Relaxed structures: HfTiSi2O8

One point defect at a time was put into HfTiSi2O8: O vacancy (site 3 of 4); O vacancy (site 4 of 4); Si vacancy (site 2 of 2). The perfect cell has 36 atoms. Its lattice was held, and the atoms relaxed.

A neutral O vacancy (site 3 of 4) in HfTiSi2O8 (P3), 36-atom cell, relaxed in r2SCAN (VASP):
{"group": "R3", "cell": {"a": 9.738, "c": 27.871}, "sites": [["Hf", "3a", 0, 0, 0.1965], ["Hf", "3a", 0, 0, 0.5256], ["Hf", "3a", 0, 0, 0.8493], ["O", "3a", 0, 0, 0.5953], ["O", "3a", 0, 0, 0.9189], ["O", "9b", 0.0004, 0.842, 0.9966], ["O", "9b", 0.002, 0.6396, 0.7526], ["O", "9b", 0.0267, 0.8317, 0.4999], ["O", "9b", 0.028, 0.8352, 0.1701], ["O", "9b", 0.0328, 0.8347, 0.8241], ["O", "9b", 0.1582, 0.1572, 0.3272], ["O", "9b", 0.1597, 0.1573, 0.6729], ["Si", "3a", 0, 0, 0.3034], ["Si", "3a", 0, 0, 0.6536], ["Si", "3a", 0, 0, 0.9773], ["Si", "9b", 0.0024, 0.6603, 0.8105], ["Ti", "9b", 0.009, 0.6731, 0.0206]]}

A neutral O vacancy (site 3 of 4) in HfTiSi2O8 (P3), 36-atom cell, relaxed in PBEsol (Quantum ESPRESSO):
{"group": "R3", "cell": {"a": 9.754, "c": 27.939}, "sites": [["Hf", "3a", 0, 0, 0.1967], ["Hf", "3a", 0, 0, 0.5252], ["Hf", "3a", 0, 0, 0.8496], ["O", "3a", 0, 0, 0.5949], ["O", "3a", 0, 0, 0.9193], ["O", "9b", 0.0005, 0.8416, 0.997], ["O", "9b", 0.0028, 0.6413, 0.7523], ["O", "9b", 0.0282, 0.8324, 0.4995], ["O", "9b", 0.0295, 0.8361, 0.1701], ["O", "9b", 0.035, 0.8361, 0.8243], ["O", "9b", 0.1587, 0.1577, 0.3276], ["O", "9b", 0.1602, 0.1579, 0.6726], ["Si", "3a", 0, 0, 0.3038], ["Si", "3a", 0, 0, 0.6534], ["Si", "3a", 0, 0, 0.9777], ["Si", "9b", 0.0029, 0.6609, 0.8103], ["Ti", "9b", 0.0085, 0.6727, 0.0206]]}

A neutral O vacancy (site 4 of 4) in HfTiSi2O8 (P3), 36-atom cell, relaxed in r2SCAN (VASP):
{"group": "R3", "cell": {"a": 9.738, "c": 27.871}, "sites": [["Hf", "9b", 0.0125, 0.339, 0.1874], ["O", "3a", 0, 0, 0.0809], ["O", "3a", 0, 0, 0.7577], ["O", "9b", 0.0003, 0.3601, 0.9245], ["O", "9b", 0.0013, 0.1765, 0.6714], ["O", "9b", 0.0021, 0.1773, 0.3406], ["O", "9b", 0.0031, 0.1785, 0.9954], ["O", "9b", 0.0234, 0.1663, 0.8361], ["O", "9b", 0.0245, 0.1652, 0.4877], ["O", "9b", 0.0286, 0.1679, 0.1594], ["Si", "3a", 0, 0, 0.1393], ["Si", "3a", 0, 0, 0.4631], ["Si", "3a", 0, 0, 0.8162], ["Si", "9b", 0.0004, 0.3405, 0.9823], ["Ti", "3a", 0, 0, 0.0162], ["Ti", "3a", 0, 0, 0.3608], ["Ti", "3a", 0, 0, 0.6929]]}

A neutral O vacancy (site 4 of 4) in HfTiSi2O8 (P3), 36-atom cell, relaxed in PBEsol (Quantum ESPRESSO):
{"group": "R3", "cell": {"a": 9.754, "c": 27.939}, "sites": [["Hf", "9b", 0.0125, 0.3393, 0.5207], ["O", "3a", 0, 0, 0.0903], ["O", "3a", 0, 0, 0.4143], ["O", "9b", 0.0002, 0.1755, 0.0048], ["O", "9b", 0.0005, 0.3587, 0.2579], ["O", "9b", 0.0016, 0.1762, 0.674], ["O", "9b", 0.0028, 0.1779, 0.3294], ["O", "9b", 0.0255, 0.1675, 0.1689], ["O", "9b", 0.0259, 0.1659, 0.8211], ["O", "9b", 0.0312, 0.1692, 0.4928], ["Si", "3a", 0, 0, 0.1489], ["Si", "3a", 0, 0, 0.4729], ["Si", "3a", 0, 0, 0.796], ["Si", "9b", 0.0004, 0.3402, 0.3158], ["Ti", "3a", 0, 0, 0.0259], ["Ti", "3a", 0, 0, 0.35], ["Ti", "3a", 0, 0, 0.6938]]}

A neutral Si vacancy (site 2 of 2) in HfTiSi2O8 (P3), 36-atom cell, relaxed in r2SCAN (VASP):
35
Lattice="0 -9.7379 0 8.4333 4.869 0 -2.8111 4.869 9.2903" pbc="T T T"
O 0.007 -1.533 0.123
O 6.952 0.775 0.083
O 1.478 -4.097 0.255
Ti 5.617 -3.252 0.486
Ti 2.84 1.62 0.603
Ti -0.035 -3.215 0.78
O 5.544 -3.164 2.377
O 2.924 1.493 2.43
O -0.13 -3.055 2.579
O 5.294 -4.267 3.262
Si 2.992 1.427 4.094
O 4.304 -3.823 4.218
Si -0.114 -2.941 4.227
O 4.217 0.416 4.569
O 3.082 3.029 4.581
O 1.304 -3.666 4.709
O -0.374 -1.367 4.67
O 1.49 0.986 4.662
O -1.262 -4.014 4.755
O -1.428 2.444 5.136
Hf 2.833 4.899 5.111
Hf 5.968 -0.565 5.231
Hf -0.326 0.644 5.259
O 5.746 -0.265 7.12
O 2.978 4.936 7.059
O -0.243 0.283 7.163
Si 5.664 -0.053 8.737
Si 2.856 4.905 8.691
Si -0.089 0.048 8.777
O -0.032 -1.524 9.241
O 1.325 0.753 9.237
O 4.303 0.752 9.179
O 2.811 3.346 9.219
O 1.487 5.658 9.178
O -1.466 5.638 9.286

A neutral Si vacancy (site 2 of 2) in HfTiSi2O8 (P3), 36-atom cell, relaxed in PBEsol (Quantum ESPRESSO):
35
Lattice="0 -9.754 0 8.4472 4.877 0 -2.8157 4.877 9.3131" pbc="T T T"
O 1.354 0.774 0.007
O 0.008 -1.541 0.125
O 6.968 0.78 0.091
O 1.476 -4.1 0.255
Ti 5.625 -3.258 0.488
Ti 2.847 1.624 0.609
Ti -0.033 -3.219 0.779
O 5.532 -3.195 2.369
O 2.933 1.497 2.43
O -0.125 -3.059 2.574
O 5.288 -4.282 3.261
Si 3 1.428 4.101
O 4.311 -3.83 4.224
Si -0.112 -2.942 4.229
O 4.227 0.413 4.579
O 3.09 3.035 4.591
O 1.309 -3.668 4.717
O -0.377 -1.363 4.672
O 1.492 0.989 4.671
O -1.263 -4.02 4.76
O -1.437 2.448 5.146
Hf 2.839 4.909 5.125
Hf 5.979 -0.566 5.246
Hf -0.328 0.646 5.269
O 5.762 -0.259 7.142
O 2.982 4.946 7.083
O -0.243 0.279 7.179
Si 2.861 4.914 8.721
Si -0.088 0.047 8.8
Si 5.675 -0.05 8.766
O 4.308 0.757 9.21
O 1.485 5.671 9.211
O -0.031 -1.53 9.273
O 1.334 0.757 9.254
O 2.815 3.348 9.255
